Crystal record: Sc3IrRhGa (I4/mmm)

Sc3IrRhGa was modelled from Sc3Ir2Sn (P4/mmm) by replacing 50% of the Ir by Rh in an ordered pattern, then replacing Sn by Ga.

VASP relaxed the cell in r2SCAN, with PBE PAW potentials (Sc_sv, Ga_d, Rh_pv, Ir), a 500 eV cutoff, Gaussian smearing of 0.1 eV. A copy was also relaxed with PBEsol (VASP), the machine-learned potential PET-MAD-S 1.6 and GAM (VASP).

Computing times, on virtual CPUs of a shared Intel Xeon server
Method | k-points | One run
r2SCAN (VASP) | 8×8×8 | 3.6 min on 8 CPUs
PBEsol (VASP) | 8×8×8 | 2.7 min on 8 CPUs
GAM (VASP) | 8×8×8 | 2.2 min on 8 CPUs
PET-MAD-S 1.6 | n/a | under 1 s on 1 CPU
One run is the wall time to compute the 12-atom cell from scratch, at fixed geometry with those k-points, plus any analysis of its bands, orbitals and charges, which differs between methods.

GAM is a nonseparable gradient functional of the Minnesota family, made for molecules, including those with transition metals. The density of states is a broadened average over interpolated bands, and can be 20% or more from the value at the Fermi level itself.

data_Sc3IrRhGa
_symmetry_space_group_name_H-M 'I4/mmm'
_symmetry_Int_Tables_number 139
_cell_length_a 4.607
_cell_length_b 4.607
_cell_length_c 19.621
_cell_angle_alpha 90
_cell_angle_beta 90
_cell_angle_gamma 90
loop_
_atom_site_label
_atom_site_fract_x
_atom_site_fract_y
_atom_site_fract_z
Sc1 0 0.5 0.25
Sc2 0 0.5 0.0885
Ga1 0 0 0.5
Ga2 0 0 0
Rh1 0 0 0.3325
Ir1 0 0 0.1669

Method | Formation energy (eV/atom) | Volume per atom (Å³) | Bulk modulus (GPa) | Density of states within 0.4 eV of E_F (states/eV per atom)
r2SCAN | −0.978 | 17.35 | n/a | 0.42
PBEsol | −0.894 | 16.89 | n/a | 0.46
PET-MAD-S 1.6 | −0.959 | 17.28 | 118 | n/a
GAM | −0.770 | 17.74 | n/a | 0.49

It has no band gap in r2SCAN, and the states at the Fermi level are mainly Sc d and Rh d.

At 0 K, PET-MAD-S 1.6 finds no imaginary vibration in a supercell of 48 atoms.